Relaxed structures: Ni9InSn2

In Ni9InSn2, every Ni atom was replaced by Co, Cu, Pd or Au. Each began in the structure of Ni9InSn2, and the atoms and the lattice relaxed within its symmetry.

Ni9InSn2 (P4/mmm), spin-polarized, relaxed in MS-PBEl (VASP) (doubtful):
{"group": "P4/mmm", "cell": {"a": 3.695, "c": 11.037}, "sites": [["In", "1c", 0.5, 0.5, 0], ["Ni", "1a", 0, 0, 0], ["Ni", "2e", 0, 0.5, 0.5], ["Ni", "2g", 0, 0, 0.3354], ["Ni", "4i", 0, 0.5, 0.168], ["Sn", "2h", 0.5, 0.5, 0.3334]]}

Cu9InSn2 (P4/mmm), relaxed in r2SCAN (VASP):
{"group": "P4/mmm", "cell": {"a": 3.817, "c": 11.509}, "sites": [["Cu", "1a", 0, 0, 0], ["Cu", "2e", 0, 0.5, 0.5], ["Cu", "2g", 0, 0, 0.3356], ["Cu", "4i", 0, 0.5, 0.1667], ["In", "1c", 0.5, 0.5, 0], ["Sn", "2h", 0.5, 0.5, 0.3325]]}

Pd9InSn2 (P4/mmm), relaxed in PBEsol (GPAW):
{"group": "P4/mmm", "cell": {"a": 3.974, "c": 11.933}, "sites": [["In", "1c", 0.5, 0.5, 0], ["Pd", "1a", 0, 0, 0], ["Pd", "2e", 0, 0.5, 0.5], ["Pd", "2g", 0, 0, 0.3345], ["Pd", "4i", 0, 0.5, 0.1677], ["Sn", "2h", 0.5, 0.5, 0.3321]]}

Au9InSn2 (P4/mmm), unstable to distortion according to a learned potential, relaxed in r2SCAN (VASP):
{"group": "P4/mmm", "cell": {"a": 4.213, "c": 12.736}, "sites": [["Au", "1a", 0, 0, 0], ["Au", "2e", 0, 0.5, 0.5], ["Au", "2g", 0, 0, 0.3295], ["Au", "4i", 0, 0.5, 0.1625], ["In", "1c", 0.5, 0.5, 0], ["Sn", "2h", 0.5, 0.5, 0.3337]]}

Au9InSn2 (P4/mmm), unstable to distortion according to a learned potential, relaxed in MS-PBEl (VASP):
{"group": "P4/mmm", "cell": {"a": 4.176, "c": 12.624}, "sites": [["Au", "1a", 0, 0, 0], ["Au", "2e", 0, 0.5, 0.5], ["Au", "2g", 0, 0, 0.33], ["Au", "4i", 0, 0.5, 0.1633], ["In", "1c", 0.5, 0.5, 0], ["Sn", "2h", 0.5, 0.5, 0.3333]]}

Pd9InSn2 (P4/mmm), held on the lattice of Ni9InSn2, relaxed in PBEsol (GPAW):
{"group": "P4/mmm", "cell": {"a": 3.679, "c": 11.033}, "sites": [["In", "1c", 0.5, 0.5, 0], ["Pd", "1a", 0, 0, 0], ["Pd", "2e", 0, 0.5, 0.5], ["Pd", "2g", 0, 0, 0.3337], ["Pd", "4i", 0, 0.5, 0.1668], ["Sn", "2h", 0.5, 0.5, 0.3323]]}

Pd9InSn2 (P4/mmm), held on the lattice of Ni9InSn2, relaxed in r2SCAN (VASP):
{"group": "P4/mmm", "cell": {"a": 3.697, "c": 11.082}, "sites": [["In", "1c", 0.5, 0.5, 0], ["Pd", "1a", 0, 0, 0], ["Pd", "2e", 0, 0.5, 0.5], ["Pd", "2g", 0, 0, 0.3338], ["Pd", "4i", 0, 0.5, 0.1669], ["Sn", "2h", 0.5, 0.5, 0.3323]]}
